IrRuZnGa (F-43m)

This crystal was modelled from IrRhZnGa (F-43m) by replacing Rh by Ru.

PBEsol: plane-wave DFT (VASP), gave the structure
PET-OMat-S: machine-learned potential, relaxed for itself
SCAN+rVV10: meta-GGA DFT (VASP), relaxed for itself
LDA: plane-wave DFT (GPAW), relaxed for itself

Computing times, on virtual CPUs of a shared Intel Xeon server
Method | k-points | One run
PBEsol (VASP) | 11×11×11 | not given
LDA (GPAW) | 11×11×11 | 2.7 min on 2 CPUs
SCAN+rVV10 (VASP) | 11×11×11 | not given
RPA@r2SCAN (VASP) | n/a | not given
PET-OMat-S | n/a | under 1 s on 1 CPU
One run is the wall time to compute the 4-atom cell from scratch, at fixed geometry with those k-points, plus any analysis of its bands, orbitals and charges, which differs between methods. The RPA's time for a cell covers about twenty starts of its program, on the primitive cell and several k-meshes, which count as one run.

The Fermi velocity is from interpolated bands, which at times puts it 10 to 20% too low. SCAN+rVV10 is the meta-GGA SCAN with nonlocal correlation for dispersion forces. The density of states is a broadened average over interpolated bands, and can be 20% or more from the value at the Fermi level itself.

The crystal is cubic (F-43m). Its primitive cell in POSCAR format:
IrRuZnGa
1.0
0 2.9933 2.9933
2.9933 0 2.9933
2.9933 2.9933 0
Zn Ga Ru Ir
1 1 1 1
Direct
0.75 0.75 0.75
0.25 0.25 0.25
0 0 0
0.5 0.5 0.5

At 0 K, PBEsol finds no imaginary vibration at the zone centre. The RPA's numerical error is about 5 meV per atom in a crystal with a clear gap and 15 in one without, or at times three times that, so it doesn't resolve smaller differences. In RPA@r2SCAN (VASP), at the PBEsol geometry and so with some strain energy, this crystal's formation energy from the elements is −0.265 eV/atom.

Property | PBEsol | PET-OMat-S | SCAN+rVV10 | LDA
Formation energy (eV/atom) | −0.218 | −0.214 | −0.243 | −0.225
Volume per atom (Å³) | 13.41 | 13.95 | 13.18 | 13.07
Bulk modulus (GPa) | 235 | 203 | n/a | n/a
Density of states at E_F (states/eV per atom) | 0.93 | n/a | 0.86 | 0.91
Shear modulus (GPa) | 98 | 87 | n/a | n/a
Debye temperature from elasticity (K) | 381 | 361 | n/a | n/a
Highest phonon at Γ (cm⁻¹) | 231 | 218 | n/a | n/a
Mean Fermi velocity (10⁵ m/s) | 4.3 | n/a | 4.7 | 4.4

It has no band gap in PBEsol, and the states at the Fermi level are mainly Ru d and Ir d.